Relaxed structures: TiSnSe4

The amount of Bi in a sheet of TiSnSe4 was varied, by putting it in place of one Se atom (next to 1 Sn and 2 Ti) in cells of 36, 24 and 12 atoms. In each cell the atoms and the in-plane lattice relaxed.

Bi substituting for Se (next to 1 Sn and 2 Ti) in a sheet of TiSnSe4, 4.17% Bi, relaxed in PBEsol (GPAW):
36
Lattice="6.5592 -10.888 0 6.5592 10.888 0 0 0 16.1263" pbc="T T F"
Bi 6.32 1.815 6.024
Se 5.531 -9.073 6.36
Se 8.684 -7.328 6.517
Se 5.507 -5.398 6.467
Se 8.583 -3.581 6.515
Se 8.319 -0.034 6.462
Se 2.125 0.07 6.517
Se 8.319 3.663 6.462
Se 8.583 7.21 6.515
Se 5.507 9.027 6.467
Se 5.549 -1.655 6.654
Se 5.549 5.285 6.654
Ti 6.533 -7.282 7.864
Ti 13.092 0.023 7.864
Sn 9.8 1.815 7.871
Ti 6.554 -3.722 8.008
Ti 6.554 7.351 8.008
Sn 9.817 -5.435 8.077
Sn 3.258 -1.824 8.077
Sn 3.342 -5.361 8.181
Sn 9.902 -1.898 8.181
Sn 3.084 1.815 8.344
Ti 6.618 -0.177 8.443
Ti 6.618 3.806 8.443
Se 4.529 -7.341 9.479
Se 7.499 -5.503 9.516
Se 11.088 0.082 9.479
Se 7.499 9.133 9.516
Se 7.347 -9.073 9.577
Se 7.623 1.815 9.605
Se 4.565 -3.588 9.661
Se 7.623 -1.972 9.696
Se 4.488 0.009 9.706
Se 4.488 3.621 9.706
Se 7.623 5.601 9.696
Se 4.565 7.217 9.661

Bi substituting for Se (next to 1 Sn and 2 Ti) in a sheet of TiSnSe4, 6.25% Bi, relaxed in PBEsol (GPAW):
24
Lattice="6.6412 -7.2847 0 6.6412 7.2847 0 0 0 16.1263" pbc="T T F"
Bi 6.517 1.821 5.951
Se 5.579 -5.464 6.426
Se 8.492 -0.033 6.466
Se 8.492 3.675 6.466
Se 8.696 -3.71 6.557
Se 5.64 -1.666 6.576
Se 2.055 0.067 6.557
Se 5.64 5.308 6.576
Ti 6.571 -3.644 7.929
Ti 13.212 0.002 7.929
Sn 9.952 1.821 7.92
Sn 10.032 -1.883 8.136
Sn 3.39 -1.759 8.136
Ti 6.709 -0.168 8.368
Sn 2.991 1.821 8.355
Ti 6.709 3.81 8.368
Se 4.562 -3.711 9.527
Se 11.203 0.068 9.527
Se 7.382 -5.464 9.631
Se 7.664 -1.981 9.627
Se 7.719 1.821 9.552
Se 7.664 5.624 9.627
Se 4.58 0.078 9.655
Se 4.58 3.565 9.655

Bi substituting for Se (next to 1 Sn and 2 Ti) in a sheet of TiSnSe4, 12.5% Bi, relaxed in PBEsol (GPAW):
12
Lattice="0 -7.426 0 6.6177 3.713 0 0 0 16.1263" pbc="T T F"
Bi 6.348 1.856 5.889
Se 1.647 -3.719 6.485
Se 1.647 0.006 6.485
Se 5.505 -1.856 6.714
Sn 3.741 1.856 7.865
Sn 3.159 -1.856 8.058
Ti 0.002 -7.235 8.397
Ti 0.002 -3.904 8.397
Se 1.224 -5.569 9.643
Se 4.466 -3.726 9.615
Se 0.882 -1.856 9.593
Se 4.466 0.013 9.615
